Relaxed structures: ScPb2TaO6

In ScPb2TaO6, one Pb atom in 8 was replaced by Sn or Bi. All runs used one cell of 40 atoms, in which the atoms and the lattice relaxed.

Sn substituting for Pb in ScPb2TaO6 (Pmm2), 1 in 8, relaxed in PBEsol:
40
Lattice="0 -0.0054 8.3307 8.0213 -0.0027 4.1654 0 8.1054 4.1602" pbc="T T T"
O 1.837 2.133 2.059
Sn 0 6.133 3.438
Pb 0 1.782 3.717
Pb 4.023 1.677 3.841
O 2.099 0.06 4.027
O 5.919 0.139 4.023
O 2.014 4.048 4.099
Sc 2.007 0.006 6.02
Ta 1.999 4.035 5.951
Ta 5.981 4.027 5.97
Sc 1.987 8.077 6.002
O 4.018 0.083 6.237
O 1.875 2.128 6.23
O 6.184 2.131 6.224
O 4.012 4.012 6.185
O 0 4.188 6.22
O 2.086 5.991 6.308
O 5.992 6.003 6.326
O 0 8.056 6.346
Pb 0 6.165 7.799
Pb 0 1.734 7.93
Pb 3.989 6.277 7.851
Pb 3.999 1.674 8.006
O 2.102 0.136 8.188
O 5.922 0.057 8.192
O 6.008 4.045 8.264
O 1.996 4.072 8.277
Ta 2.04 4.025 10.135
Ta 6.022 4.032 10.117
Sc 6.014 0.003 10.185
Sc 6.035 8.074 10.167
O 4.009 4.009 10.35
O 4.003 0.08 10.402
O 6.146 2.125 10.395
O 0 4.246 10.414
O 2.029 6 10.491
O 5.935 5.988 10.473
O 0 7.956 10.488
Pb 4.032 6.274 12.016
O 6.025 4.069 12.442

Bi substituting for Pb in ScPb2TaO6 (Pmm2), 1 in 8, relaxed in PBEsol:
40
Lattice="0 -0.0134 8.1668 8.1025 -0.0067 4.0834 0 8.1558 4.071" pbc="T T T"
Sc 2.014 0.003 1.858
O 1.985 2.095 2.046
O 4.052 0.021 2.112
Pb 0 1.991 3.582
Pb 3.993 2.046 3.559
Bi 0 6.572 3.621
O 2.023 3.985 3.971
Sc 2.058 0.045 5.929
Sc 6.089 -0.004 5.942
Ta 1.993 4.09 5.887
Ta 6.074 4.108 5.904
O 4.054 3.936 6.023
O 0 4.082 5.979
O 2.145 6.006 6.034
O 6.118 2.088 6.13
O 4.051 0.015 6.195
O 1.971 2.098 6.185
O 6.029 6.007 6.161
O 0 8.125 6.246
Pb 4.11 2.04 7.642
Pb 0 2.001 7.826
Pb 3.894 6.342 7.766
Pb 0 6.466 7.932
O 2.055 7.968 8.032
O 6.476 8.055 8.019
O 6.079 3.978 8.055
O 2.032 4.084 8.061
Sc 6.045 0.038 10.012
Ta 2.029 4.101 9.987
Ta 6.11 4.083 9.97
O 0 7.828 10
O 4.049 3.929 10.106
O 0 4.027 10.093
O 5.958 5.999 10.118
O 2.073 6 10.245
O 6.132 2.092 10.268
Pb 4.208 6.336 11.849
O 6.071 4.078 12.144
O 1.627 8.049 12.102
O 6.048 7.961 12.116
